Relaxed structures: SnS2

In SnS2, one Sn atom in 8 was replaced by Cu or Ag. All runs used one cell of 24 atoms, in which the atoms and the lattice relaxed.

SnS2 (P63mc), relaxed in HSE06+D3(BJ) (our DFT code):
{"group": "P6_3mc", "cell": {"a": 3.624, "c": 11.491}, "sites": [["S", "2a", 0, 0, 0.3737], ["S", "2b", "1/3", "2/3", 0.6262], ["Sn", "2b", "1/3", "2/3", 0.0001]]}

SnS2 (P63mc), relaxed in vdW-DF-cx (SIESTA):
{"group": "P6_3mc", "cell": {"a": 3.708, "c": 11.637}, "sites": [["S", "2a", 0, 0, 0.371], ["S", "2b", "1/3", "2/3", 0.6288], ["Sn", "2b", "1/3", "2/3", 0.0001]]}

Cu substituting for Sn in SnS2 (P63mc), 1 in 8, spin-polarized, relaxed in r2SCAN+D3(BJ) (our DFT code):
{"group": "P3m1", "cell": {"a": 7.26, "c": 11.761}, "sites": [["Cu", "1a", 0, 0, 0.0004], ["S", "1a", 0, 0, 0.3743], ["S", "1b", "1/3", "2/3", 0.1254], ["S", "1b", "1/3", "2/3", 0.6251], ["S", "1c", "2/3", "1/3", 0.8759], ["S", "3d", 0.1579, 0.3158, 0.8831], ["S", "3d", 0.3156, 0.1578, 0.1183], ["S", "3d", 0.3334, 0.1667, 0.6244], ["S", "3d", 0.5001, 0.0002, 0.3742], ["Sn", "1c", "2/3", "1/3", 0.4995], ["Sn", "3d", 0, 0.5, 0.0006], ["Sn", "3d", 0.1663, 0.3325, 0.4993]]}

Cu substituting for Sn in SnS2 (P63mc), 1 in 8, spin-polarized, relaxed in rVV10 (our DFT code):
{"group": "P3m1", "cell": {"a": 7.422, "c": 11.553}, "sites": [["Cu", "1a", 0, 0, 0.0002], ["S", "1a", 0, 0, 0.3699], ["S", "1b", "1/3", "2/3", 0.1298], ["S", "1b", "1/3", "2/3", 0.6305], ["S", "1c", "2/3", "1/3", 0.8712], ["S", "3d", 0.1579, 0.3158, 0.8788], ["S", "3d", 0.3161, 0.1581, 0.1225], ["S", "3d", 0.3337, 0.1668, 0.6292], ["S", "3d", 0.5, 0.0001, 0.3695], ["Sn", "1c", "2/3", "1/3", 0.4992], ["Sn", "3d", 0.0001, 0.5, 0.0003], ["Sn", "3d", 0.1661, 0.3321, 0.4995]]}

Ag substituting for Sn in SnS2 (P63mc), 1 in 8, spin-polarized, relaxed in r2SCAN+D3(BJ) (our DFT code):
{"group": "P3m1", "cell": {"a": 7.3, "c": 11.801}, "sites": [["Ag", "1a", 0, 0, 0.0003], ["S", "1a", 0, 0, 0.3751], ["S", "1b", "1/3", "2/3", 0.1253], ["S", "1b", "1/3", "2/3", 0.6237], ["S", "1c", "2/3", "1/3", 0.8761], ["S", "3d", 0.1651, 0.3302, 0.8797], ["S", "3d", 0.3297, 0.1649, 0.1215], ["S", "3d", 0.3331, 0.1665, 0.6235], ["S", "3d", 0.5002, 0.0003, 0.3753], ["Sn", "1c", "2/3", "1/3", 0.4998], ["Sn", "3d", 0, 0.5, 0.0006], ["Sn", "3d", 0.1663, 0.3326, 0.4993]]}

Ag substituting for Sn in SnS2 (P63mc), 1 in 8, spin-polarized, relaxed in rVV10 (our DFT code):
{"group": "P3m1", "cell": {"a": 7.466, "c": 11.576}, "sites": [["Ag", "1a", 0, 0, 0], ["S", "1a", 0, 0, 0.3703], ["S", "1b", "1/3", "2/3", 0.1301], ["S", "1b", "1/3", "2/3", 0.629], ["S", "1c", "2/3", "1/3", 0.8714], ["S", "3d", 0.1652, 0.3305, 0.8751], ["S", "3d", 0.3298, 0.1649, 0.126], ["S", "3d", 0.3331, 0.1666, 0.6285], ["S", "3d", 0.5002, 0.0004, 0.3706], ["Sn", "1c", "2/3", "1/3", 0.4996], ["Sn", "3d", 0.0001, 0.5, 0.0005], ["Sn", "3d", 0.1661, 0.3321, 0.4993]]}

Ag substituting for Sn in SnS2 (P63mc), 1 in 8, spin-polarized, relaxed in HSE06+D3(BJ) (VASP):
{"group": "P3m1", "cell": {"a": 7.224, "c": 11.323}, "sites": [["Ag", "1a", 0, 0, 0.9998], ["S", "1a", 0, 0, 0.3712], ["S", "1b", "1/3", "2/3", 0.1292], ["S", "1b", "1/3", "2/3", 0.6286], ["S", "1c", "2/3", "1/3", 0.8719], ["S", "3d", 0.165, 0.3301, 0.8753], ["S", "3d", 0.3293, 0.1646, 0.1253], ["S", "3d", 0.3331, 0.1665, 0.628], ["S", "3d", 0.5002, 0.0004, 0.3713], ["Sn", "1c", "2/3", "1/3", 0.5], ["Sn", "3d", 0.0001, 0.5, 0.0003], ["Sn", "3d", 0.1662, 0.3325, 0.4995]]}

Ag substituting for Sn in SnS2 (P63mc), 1 in 8, spin-polarized, relaxed in vdW-DF-cx (SIESTA):
{"group": "P3m1", "cell": {"a": 7.401, "c": 11.382}, "sites": [["Ag", "1a", 0, 0, 0.0005], ["S", "1a", 0, 0, 0.3669], ["S", "1b", "1/3", "2/3", 0.1334], ["S", "1b", "1/3", "2/3", 0.6321], ["S", "1c", "2/3", "1/3", 0.869], ["S", "3d", 0.1646, 0.3292, 0.8729], ["S", "3d", 0.3286, 0.1643, 0.1292], ["S", "3d", 0.3336, 0.1668, 0.6311], ["S", "3d", 0.5002, 0.0003, 0.3669], ["Sn", "1c", "2/3", "1/3", 0.4988], ["Sn", "3d", 0.0001, 0.5, 0.0007], ["Sn", "3d", 0.166, 0.332, 0.4989]]}
